Crystal record: In4AlAs2P3 (Imm2)

In4AlAs2P3 was modelled from In4AlAs2Sb3 (Imm2; itself made from InSb by substitution) by replacing Sb by P.

How was it computed?
The geometry is from r2SCAN (our DFT code, 500 eV cutoff) under symmetry constraints. Single-point runs followed with the hybrid HSE06 (our DFT code).

Computing times, on virtual CPUs of a shared AMD EPYC server
Method | k-points | One run
r2SCAN (our DFT code) | 5×5×5 | 96 s on 1 CPU
r2SCAN+rVV10+SOC (our DFT code) | 5×5×5 | 1.8 min on 2 CPUs
Hartree-Fock+SOC (our DFT code) | 3×3×3 | 7.2 min on 4 CPUs
HSE06 (our DFT code) | 5×5×5 | 1.9 min on 4 CPUs
One run is the wall time to compute the 10-atom cell from scratch, at fixed geometry with those k-points, plus any analysis of its bands, orbitals and charges, which differs between methods.

The formation energy's elemental references include orthorhombic P. For the thermal conductivity, force constants were fitted to randomly displaced supercells, with k-meshes of their own, for the phonons' Boltzmann equation with three-phonon, four-phonon and isotope scattering. The crystal is perfect, ordered and at its 0 K volume, and conduction and scattering by electrons are left out. With r2SCAN or PBEsol, half of about 90 measured crystals came within a fifth and nine in ten within a factor of 2, not counting the softest and most anharmonic, for which no value is given. A random alloy can conduct several times less than an ordered one, and tens of times less if its masses differ widely. A learned potential lacks long-range dipole forces, and is typically 10 to 25% from DFT.

Where are the atoms?
The crystal is orthorhombic (Imm2). Its primitive cell in POSCAR format:
In4AlAs2P3
1.0
0 -4.1678 0
-4.1787 0 0
2.0894 -2.0839 -14.7212
Al As In P
1 2 4 3
Direct
0.7961 0.2039 0.4078
0.8413 0.6587 0.3174
0.4489 0.0511 0.1022
0.0025 0.9975 0.995
0.3955 0.6045 0.2091
0.2032 0.7968 0.5936
0.6029 0.3971 0.7941
0.2539 0.2461 0.4922
0.653 0.847 0.694
0.0527 0.4473 0.8947

What is known of its stability?
At 0 K, r2SCAN finds no imaginary vibration at the zone centre.

What does the calculation predict?
Property | Method and value
Band gap (eV) | r2SCAN gives 0.97, HSE06 gives 1.27
Formation energy (eV/atom) | r2SCAN gives −0.425
Volume per atom (Å³) | r2SCAN gives 25.64
Mean lattice thermal conductivity at 300 K (W/(m K)) | r2SCAN gives 20.14

In r2SCAN the gap is direct; the valence edge is mainly As p and P p; the conduction edge is mainly In s and P s. Hartree-Fock typically makes a semiconductor's gap 5.9 eV too wide. Hartree-Fock+SOC in our DFT code disagrees on the band gap, giving 6.99 eV. SOGGA in the program VASP disagrees on the formation energy, giving −0.189 eV/atom.